Relaxed structures: KLaTiO4

Films of KLaTiO4 with (100) faces were cut to different thicknesses. Each has the bulk's composition, and bare surfaces. The in-plane lattice was held at the bulk's, and all atoms relaxed.

KLaTiO4 (P4/nmm), relaxed in r2SCAN:
{"group": "P4/nmm", "origin": 2, "cell": {"a": 3.834, "c": 13.511}, "sites": [["K", "2c", 0.25, 0.25, 0.4072], ["La", "2c", 0.25, 0.25, 0.1053], ["O", "2c", 0.25, 0.25, 0.612], ["O", "2c", 0.25, 0.25, 0.9312], ["O", "4f", 0.25, 0.75, 0.2282], ["Ti", "2c", 0.25, 0.25, 0.7407]]}

KLaTiO4 (P4/nmm), relaxed in r2SCAN+rVV10:
{"group": "P4/nmm", "origin": 2, "cell": {"a": 3.822, "c": 13.434}, "sites": [["K", "2c", 0.25, 0.25, 0.4077], ["La", "2c", 0.25, 0.25, 0.1056], ["O", "2c", 0.25, 0.25, 0.6104], ["O", "2c", 0.25, 0.25, 0.9306], ["O", "4f", 0.25, 0.75, 0.229], ["Ti", "2c", 0.25, 0.25, 0.7397]]}

The (100) surface of KLaTiO4 (P4/nmm), 3.8 Å film, relaxed in r2SCAN:
14
Lattice="3.8342 0 0 0 13.5109 0 0 0 14.908" pbc="T T F"
O 0 3.626 5.357
Ti 1.917 4.064 5.815
O 1.917 0.209 6.38
O 1.917 5.684 6.359
K 1.917 8.238 6.693
La 0 1.418 6.863
O 1.917 3.1 7.332
O 0 10.411 7.576
La 1.917 12.093 8.045
K 0 5.273 8.215
O 0 7.827 8.549
O 0 13.302 8.528
Ti 0 9.447 9.093
O 1.917 9.885 9.551

The (100) surface of KLaTiO4 (P4/nmm), 3.8 Å film, relaxed in r2SCAN+rVV10:
14
Lattice="3.8221 0 0 0 13.4337 0 0 0 14.908" pbc="T T F"
O 0 3.611 5.343
Ti 1.911 4.051 5.8
O 1.911 5.669 6.349
O 1.911 0.196 6.375
K 1.911 8.208 6.703
La 0 1.411 6.853
O 1.911 3.089 7.32
O 0 10.345 7.588
La 1.911 12.022 8.055
K 0 5.225 8.205
O 0 13.238 8.533
O 0 7.765 8.559
Ti 0 9.383 9.108
O 1.911 9.822 9.565

The (100) surface of KLaTiO4 (P4/nmm), 5.7 Å film, relaxed in r2SCAN:
21
Lattice="3.8342 0 0 0 13.5109 0 0 0 16.816" pbc="T T F"
O 0 3.125 6.336
O 1.917 5.255 6.468
K 1.917 8.052 6.465
O 0 10.526 6.476
Ti 1.917 3.552 6.554
La 1.917 12.063 6.644
O 1.917 0.725 6.892
La 0 1.339 8.408
O 1.917 3.266 8.408
K 0 5.535 8.408
O 0 8.266 8.408
Ti 0 10.04 8.408
O 1.917 10.379 8.408
O 0 12.421 8.408
O 1.917 0.725 9.924
La 1.917 12.063 10.172
Ti 1.917 3.552 10.262
O 1.917 5.255 10.348
O 0 10.526 10.34
K 1.917 8.052 10.351
O 0 3.125 10.48

The (100) surface of KLaTiO4 (P4/nmm), 5.7 Å film, relaxed in r2SCAN+rVV10:
21
Lattice="3.8221 0 0 0 13.4337 0 0 0 16.816" pbc="T T F"
O 0 3.101 6.337
O 1.911 5.23 6.464
K 1.911 7.999 6.467
O 0 10.461 6.476
Ti 1.911 3.527 6.553
La 1.911 11.998 6.645
O 1.911 0.739 6.889
La 0 1.345 8.408
O 1.911 3.254 8.408
K 0 5.497 8.408
O 0 8.205 8.408
Ti 0 9.977 8.408
O 1.911 10.318 8.408
O 0 12.353 8.408
O 1.911 0.739 9.927
La 1.911 11.998 10.171
Ti 1.911 3.527 10.263
K 1.911 7.999 10.349
O 0 10.461 10.34
O 1.911 5.23 10.352
O 0 3.101 10.479

The (100) surface of KLaTiO4 (P4/nmm), 7.6 Å film, relaxed in r2SCAN:
28
Lattice="3.8342 0 0 0 13.5109 0 0 0 18.724" pbc="T T F"
O 0 3.15 6.319
K 1.917 7.977 6.317
O 1.917 5.319 6.473
O 0 10.531 6.482
Ti 1.917 3.614 6.572
La 1.917 12.083 6.798
O 1.917 0.803 6.957
O 0 8.205 8.189
La 0 1.442 8.265
Ti 0 9.946 8.304
O 1.917 3.301 8.383
K 0 5.517 8.429
O 0 12.502 8.414
O 1.917 10.35 8.455
O 1.917 1.009 10.31
O 0 3.161 10.269
K 1.917 7.994 10.295
O 0 10.21 10.341
Ti 1.917 3.564 10.42
O 1.917 5.306 10.535
La 1.917 12.069 10.459
O 0 12.708 11.767
La 0 1.427 11.926
O 1.917 2.98 12.242
Ti 0 9.897 12.152
O 0 8.191 12.251
K 0 5.533 12.407
O 1.917 10.361 12.405

The (100) surface of KLaTiO4 (P4/nmm), 7.6 Å film, relaxed in r2SCAN+rVV10:
28
Lattice="3.8221 0 0 0 13.4337 0 0 0 18.724" pbc="T T F"
O 0 3.123 6.325
K 1.911 7.935 6.323
O 1.911 5.291 6.474
O 0 10.467 6.479
Ti 1.911 3.586 6.574
La 1.911 12.013 6.792
O 1.911 0.806 6.96
O 0 8.145 8.195
La 0 1.437 8.281
Ti 0 9.886 8.307
O 1.911 3.285 8.389
K 0 5.484 8.431
O 0 12.422 8.422
O 1.911 10.286 8.453
O 1.911 1.012 10.302
O 0 3.148 10.271
K 1.911 7.949 10.293
O 0 10.148 10.335
Ti 1.911 3.548 10.417
La 1.911 11.997 10.443
O 1.911 5.289 10.529
O 0 12.628 11.764
La 0 1.421 11.932
O 1.911 2.967 12.245
Ti 0 9.848 12.15
O 0 8.143 12.25
K 0 5.498 12.401
O 1.911 10.311 12.399

The (100) surface of KLaTiO4 (P4/nmm), 9.5 Å film, relaxed in r2SCAN:
35
Lattice="3.8342 0 0 0 13.5109 0 0 0 20.632" pbc="T T F"
O 0 3.069 6.313
O 1.917 5.225 6.406
K 1.917 7.968 6.353
Ti 1.917 3.521 6.54
O 0 10.615 6.478
La 1.917 12.079 6.736
O 1.917 0.765 7.008
O 0 8.236 8.193
K 0 5.521 8.325
La 0 1.41 8.383
O 1.917 3.257 8.372
Ti 0 9.981 8.35
O 1.917 10.371 8.41
O 0 12.482 8.528
O 1.917 0.95 10.316
O 0 3.163 10.316
Ti 1.917 3.597 10.316
O 1.917 5.328 10.316
K 1.917 8.055 10.316
O 0 10.249 10.316
La 1.917 12.082 10.316
O 0 12.482 12.104
La 0 1.41 12.249
O 1.917 10.371 12.222
O 1.917 3.257 12.26
K 0 5.521 12.307
Ti 0 9.981 12.282
O 0 8.236 12.439
O 1.917 0.765 13.624
La 1.917 12.079 13.896
Ti 1.917 3.521 14.092
O 1.917 5.225 14.226
O 0 10.615 14.154
O 0 3.069 14.319
K 1.917 7.968 14.279

The (100) surface of KLaTiO4 (P4/nmm), 9.5 Å film, relaxed in r2SCAN+rVV10:
35
Lattice="3.8221 0 0 0 13.4337 0 0 0 20.632" pbc="T T F"
O 0 3.045 6.317
O 1.911 5.202 6.407
K 1.911 7.923 6.361
Ti 1.911 3.497 6.542
O 0 10.543 6.481
La 1.911 12.011 6.739
O 1.911 0.772 7.011
O 0 8.172 8.204
K 0 5.489 8.33
La 0 1.41 8.392
O 1.911 3.246 8.376
Ti 0 9.917 8.354
O 1.911 10.307 8.414
O 0 12.408 8.53
O 1.911 0.955 10.316
O 0 3.153 10.316
Ti 1.911 3.585 10.316
O 1.911 5.316 10.316
K 1.911 8.005 10.316
O 0 10.189 10.316
La 1.911 12.008 10.316
O 0 12.408 12.102
La 0 1.41 12.24
O 1.911 10.307 12.218
O 1.911 3.246 12.256
K 0 5.489 12.302
Ti 0 9.917 12.278
O 0 8.172 12.428
O 1.911 0.772 13.621
La 1.911 12.011 13.893
Ti 1.911 3.497 14.09
O 1.911 5.202 14.225
O 0 10.543 14.151
O 0 3.045 14.315
K 1.911 7.923 14.271
